Relaxed structures: CsCuS4

In CsCuS4, one S atom in 32 (next to 1 Cu and 1 S) was replaced by Se or Sb. All runs used one cell of 48 atoms, in which the atoms and the lattice relaxed.

CsCuS4 (P212121), relaxed in PBEsol:
{"group": "P2_12_12_1", "cell": {"a": 5.166, "b": 8.74, "c": 13.532}, "sites": [["Cs", "4a", 0.1738, 0.0745, 0.3341], ["Cu", "4a", 0.0364, 0.1416, 0.0616], ["S", "4a", 0.0717, 0.5682, 0.9295], ["S", "4a", 0.1179, 0.7082, 0.5907], ["S", "4a", 0.1556, 0.3631, 0.852], ["S", "4a", 0.1814, 0.9018, 0.0939]]}

CsCuS4 (P212121), relaxed in r2SCAN:
{"group": "P2_12_12_1", "cell": {"a": 5.24, "b": 8.929, "c": 13.755}, "sites": [["Cs", "4a", 0.1706, 0.578, 0.337], ["Cu", "4a", 0.0343, 0.6449, 0.0621], ["S", "4a", 0.0633, 0.0626, 0.9237], ["S", "4a", 0.1185, 0.2076, 0.5902], ["S", "4a", 0.1504, 0.8577, 0.8521], ["S", "4a", 0.1797, 0.4093, 0.0979]]}

Se substituting for S (next to 1 Cu and 1 S) in CsCuS4 (P212121), 1 in 32, relaxed in PBEsol:
48
Lattice="-5.149 8.7364 -0.0011 -5.1968 -8.7643 0.0125 5.1578 0.0035 13.5426" pbc="T T T"
Cu -4.983 -7.534 0.825
Cu -4.987 1.263 0.834
S -2.111 -0.619 0.907
S -7.356 -0.61 0.952
S -3.212 -6.204 1.233
S -3.179 2.519 1.218
Se -4.279 -0.99 1.264
S -4.173 7.873 1.263
S -6.938 1.191 2.006
S -1.765 1.156 1.98
Cs -6.126 -3.833 2.286
Cs -6.077 5.017 2.262
Cs -4.269 0.657 4.546
Cs 0.903 0.651 4.515
S -3.417 -3.197 4.78
S -3.392 5.554 4.78
S -2.005 -1.835 5.548
S -6.108 3.498 5.52
S -0.937 3.504 5.531
S -1.977 6.913 5.542
S -2.977 -4.983 5.835
S -2.956 3.768 5.841
Cu -0.214 -3.139 5.948
Cu -5.384 -3.158 5.953
Cu -2.798 -1.246 7.61
Cu -2.772 7.505 7.601
S -5.564 0.587 7.735
S -0.394 0.6 7.712
S -4.583 -2.562 8.01
S 0.591 -2.546 8.005
S 1.623 0.868 8.026
S -3.547 0.85 8.053
S -5.998 -1.208 8.78
S -0.825 -1.189 8.77
Cs -1.72 -5.02 9.039
Cs -1.692 3.723 9.038
Cs -3.493 -0.67 11.3
Cs 1.678 -0.653 11.263
S 0.803 3.188 11.546
S 0.777 -5.564 11.551
S -0.629 -6.934 12.314
S -1.674 -3.526 12.311
S -0.612 1.826 12.308
S -1.653 5.232 12.294
S 0.346 -3.783 12.624
S 0.366 4.973 12.604
Cu -2.401 3.131 12.715
Cu 2.776 3.134 12.707

Se substituting for S (next to 1 Cu and 1 S) in CsCuS4 (P212121), 1 in 32, relaxed in r2SCAN:
48
Lattice="-5.2219 8.9327 0.0005 -5.2721 -8.9622 0.0105 5.2324 0.0071 13.7635" pbc="T T T"
Cu -5.067 -7.666 0.848
Cu -5.073 1.322 0.861
S -2.184 -0.562 1.004
S -7.511 -0.564 1.053
S -3.263 -6.332 1.245
S -3.235 2.588 1.232
Se -4.339 -0.936 1.343
S -4.244 8.13 1.349
S -1.82 1.245 2.018
S -7.066 1.274 2.041
Cs -6.204 -3.877 2.272
Cs -6.149 5.171 2.253
Cs 0.904 0.702 4.635
Cs -4.345 0.703 4.667
S -3.435 -3.22 4.859
S -3.408 5.73 4.859
S -6.18 3.648 5.548
S -2.028 -1.872 5.648
S -0.935 3.655 5.56
S -1.998 7.073 5.643
S -2.969 -5.044 5.846
S -2.947 3.905 5.852
Cu -5.445 -3.199 6.041
Cu -0.201 -3.18 6.036
Cu -2.824 -1.306 7.744
Cu -2.796 7.642 7.736
S -5.596 0.543 7.946
S -0.352 0.557 7.919
S -4.643 -2.628 8.134
S 0.605 -2.61 8.128
S -3.587 0.795 8.245
S 1.658 0.814 8.215
S -6.054 -1.289 8.925
S -0.806 -1.268 8.914
Cs -1.759 -5.171 9.139
Cs -1.731 3.77 9.14
Cs -3.528 -0.718 11.531
Cs 1.72 -0.697 11.49
S 0.757 -5.739 11.737
S 0.783 3.207 11.733
S -1.717 -3.678 12.441
S -1.689 5.278 12.43
S -0.645 -7.094 12.523
S -0.628 1.862 12.518
S 0.296 -3.921 12.738
S 0.322 5.032 12.723
Cu -2.45 3.174 12.913
Cu 2.799 3.175 12.904

Se substituting for S (next to 1 Cu and 1 S) in CsCuS4 (P212121), 1 in 32, relaxed in HSE06:
48
Lattice="-5.2857 9.1087 0.0061 -5.3343 -9.1374 0.006 5.2941 0.0144 13.9032" pbc="T T T"
Cu -5.105 -7.801 0.835
Cu -5.116 1.359 0.852
S -2.244 -0.509 1.033
S -7.62 -0.495 1.078
S -3.247 2.634 1.254
S -8.561 2.657 1.269
Se -4.383 -0.901 1.397
S -9.614 -0.796 1.413
S -7.191 1.31 2.047
S -1.88 1.277 2.025
Cs -6.274 5.349 2.242
Cs -6.321 -3.888 2.252
Cs 0.956 0.784 4.72
Cs -4.356 0.785 4.752
S -3.435 -3.275 4.924
S -3.408 5.848 4.927
S -6.269 3.766 5.567
S -0.963 3.772 5.579
S -2.078 -1.911 5.695
S -2.048 7.21 5.695
S -2.982 -5.07 5.892
S -2.962 4.054 5.901
Cu -5.529 -3.252 6.119
Cu -0.223 -3.234 6.114
Cu -2.875 -1.341 7.807
Cu -2.848 7.783 7.802
S -5.639 0.483 8.04
S -0.331 0.498 8.014
S -4.723 -2.676 8.227
S 0.588 -2.659 8.22
S 1.667 0.785 8.339
S -3.641 0.765 8.369
S -6.082 -1.317 9.002
S -0.772 -1.297 8.989
Cs -1.751 -5.331 9.195
Cs -1.726 3.786 9.202
Cs 1.697 -0.776 11.643
Cs -3.612 -0.792 11.687
S 0.725 -5.845 11.867
S 0.75 3.276 11.867
S -1.723 -3.784 12.523
S -1.693 5.35 12.518
S -0.626 -7.219 12.636
S -0.611 1.913 12.633
S 0.277 -4.058 12.849
S 0.305 5.068 12.844
Cu -2.461 3.24 13.06
Cu 2.851 3.238 13.052

Sb substituting for S (next to 1 Cu and 1 S) in CsCuS4 (P212121), 1 in 32, spin-polarized, relaxed in PBEsol:
48
Lattice="-5.1742 8.8102 -0.0182 -5.2106 -8.8322 0.0624 5.1348 -0.0498 13.5391" pbc="T T T"
Cu -5.059 -7.549 0.814
Cu -5.097 1.263 0.828
S -7.489 -0.63 1.074
S -3.231 2.432 1.143
S -3.27 -6.245 1.216
Sb -4.51 -1.179 1.188
S -2.147 -0.825 1.159
S -4.299 7.989 1.23
S -1.779 1.184 1.954
S -7.026 1.258 2.027
Cs -6.073 4.974 2.256
Cs -6.21 -4.12 2.377
Cs 0.903 0.641 4.507
Cs -4.21 0.709 4.591
S -3.427 -3.226 4.805
S -3.405 5.591 4.786
S -6.129 3.543 5.53
S -7.194 -1.884 5.586
S -2.015 -1.868 5.582
S -0.948 3.534 5.582
S -2.976 -5.023 5.848
S -2.969 3.813 5.867
Cu -5.394 -3.187 5.987
Cu -0.212 -3.167 5.97
Cu -2.792 -1.264 7.644
Cu -2.773 7.565 7.576
S -0.375 0.593 7.72
S -5.553 0.589 7.768
S -4.591 -2.571 8.037
S 0.608 -2.554 8.016
S 1.646 0.856 8.009
S -3.537 0.832 8.097
S -6.004 -1.214 8.798
S -0.799 -1.194 8.787
Cs -1.71 3.741 9.039
Cs -1.736 -5.046 9.06
Cs 1.819 -0.626 11.227
Cs -3.498 -0.704 11.36
S 0.719 -5.64 11.543
S 0.74 3.164 11.538
S -0.684 -7.012 12.294
S -0.684 1.81 12.295
S -1.731 5.208 12.269
S -1.729 -3.615 12.399
S 0.288 4.971 12.57
S 0.302 -3.854 12.695
Cu -2.483 3.111 12.688
Cu 2.721 3.105 12.662

Sb substituting for S (next to 1 Cu and 1 S) in CsCuS4 (P212121), 1 in 32, spin-polarized, relaxed in HSE06:
48
Lattice="-5.2852 9.1784 -0.0008 -5.3778 -9.2338 0.0345 5.2874 0.0006 13.917" pbc="T T T"
Cu -5.188 -7.847 0.822
Cu -5.197 1.346 0.876
S -3.361 -6.493 1.245
S -7.696 -0.481 1.155
S -3.287 2.562 1.199
Sb -4.568 -1.087 1.34
S -2.212 -0.665 1.299
S -9.695 -0.771 1.426
S -1.864 1.316 2.013
S -7.272 1.37 2.067
Cs -6.281 5.317 2.23
Cs -6.423 -4.202 2.302
Cs 0.978 0.8 4.714
Cs -4.25 0.884 4.817
S -3.401 5.901 4.945
S -3.454 -3.301 4.958
S -6.268 3.82 5.581
S -0.955 3.822 5.64
S -2.102 -1.936 5.74
S -2.037 7.268 5.691
S -2.987 -5.106 5.903
S -2.955 4.121 5.947
Cu -0.234 -3.249 6.147
Cu -5.552 -3.285 6.153
Cu -2.893 -1.352 7.846
Cu -2.842 7.864 7.786
S -0.336 0.497 8.017
S -5.653 0.475 8.063
S 0.596 -2.653 8.239
S -4.749 -2.689 8.26
S 1.664 0.798 8.32
S -3.66 0.752 8.419
S -6.111 -1.327 9.018
S -0.76 -1.29 9.014
Cs -1.756 -5.38 9.2
Cs -1.699 3.786 9.213
Cs 1.86 -0.751 11.584
Cs -3.624 -0.847 11.751
S 0.655 -5.924 11.866
S 0.704 3.249 11.88
S -1.743 5.334 12.499
S -0.687 -7.314 12.624
S -1.805 -3.894 12.568
S -0.662 1.899 12.658
S 0.255 5.063 12.825
S 0.201 -4.153 12.881
Cu 2.812 3.211 13.015
Cu -2.521 3.233 13.058
